Relaxed structures: InGaP2

Films of InGaP2 with (11-20) faces were cut to different thicknesses. Each has the bulk's composition, and bare surfaces. The in-plane lattice was held at the bulk's, and all atoms relaxed.

The (11-20) surface of InGaP2 (P3m1), 4.0 Å film, relaxed in r2SCAN (VASP):
8
Lattice="6.6213 0 0 0 6.9292 0 0 0 14.9929" pbc="T T F"
P 1.063 3.531 6.196
P 4.159 5.712 6.458
Ga 3.158 3.743 7.126
In 6.531 5.492 7.201
In 6.531 2.027 7.792
Ga 3.158 0.279 7.867
P 4.159 2.247 8.535
P 1.063 0.066 8.796

The (11-20) surface of InGaP2 (P3m1), 6.0 Å film, relaxed in r2SCAN (VASP):
12
Lattice="6.6213 0 0 0 6.9292 0 0 0 16.9858" pbc="T T F"
P 1.005 3.301 6.224
P 4.053 5.887 6.399
In 6.491 5.455 6.748
Ga 3.136 3.819 6.912
P 4.143 2.321 8.493
In 0.148 2.384 8.493
P 1.02 6.921 8.493
Ga 3.431 6.885 8.493
Ga 3.136 3.819 10.074
In 6.491 5.455 10.238
P 4.053 5.887 10.587
P 1.005 3.301 10.761

The (11-20) surface of InGaP2 (P3m1), 8.0 Å film, relaxed in r2SCAN (VASP):
16
Lattice="6.6213 0 0 0 6.9292 0 0 0 18.9787" pbc="T T F"
P 1.002 3.349 6.159
P 4.049 5.848 6.462
In 6.474 5.435 6.867
Ga 3.091 3.81 7.002
In 0.08 2.344 8.311
P 0.999 -0.001 8.526
P 4.119 2.314 8.502
Ga 3.388 6.926 8.457
P 0.999 3.464 10.453
Ga 3.388 3.461 10.521
P 4.119 5.779 10.477
In 0.08 5.809 10.668
Ga 3.091 0.345 11.976
In 6.474 1.971 12.112
P 4.049 2.384 12.517
P 1.002 6.814 12.82

The (11-20) surface of InGaP2 (P3m1), 10.0 Å film, relaxed in r2SCAN (VASP):
20
Lattice="6.6213 0 0 0 6.9292 0 0 0 20.9716" pbc="T T F"
P 0.99 3.317 6.175
P 4.028 5.848 6.468
In 6.458 5.42 6.798
Ga 3.071 3.813 7.014
P 0.997 0.012 8.421
In 0.069 2.354 8.357
P 4.108 2.309 8.52
Ga 3.38 6.918 8.482
P 0.977 3.449 10.486
Ga 3.362 3.487 10.486
In 0.051 5.811 10.486
P 4.099 5.801 10.486
P 4.108 2.309 12.452
Ga 3.38 6.918 12.49
P 0.997 0.012 12.55
In 0.069 2.354 12.615
Ga 3.071 3.813 13.957
In 6.458 5.42 14.173
P 4.028 5.848 14.503
P 0.99 3.317 14.797

The (11-20) surface of InGaP2 (P3m1), 10.0 Å film, relaxed in PBEsol (VASP):
20
Lattice="6.5943 0 0 0 6.9036 0 0 0 20.9716" pbc="T T F"
P 0.979 3.294 6.177
P 4.006 5.834 6.47
In 6.424 5.385 6.834
Ga 3.048 3.805 7.041
P 0.998 0.019 8.427
In 0.069 2.355 8.368
P 4.094 2.297 8.528
Ga 3.376 6.887 8.492
P 0.977 3.441 10.486
Ga 3.357 3.475 10.486
In 0.058 5.797 10.486
P 4.089 5.777 10.486
P 4.094 2.297 12.443
P 0.998 0.019 12.545
Ga 3.376 6.887 12.48
In 0.069 2.355 12.604
Ga 3.048 3.805 13.931
In 6.424 5.385 14.138
P 4.006 5.834 14.502
P 0.979 3.294 14.794
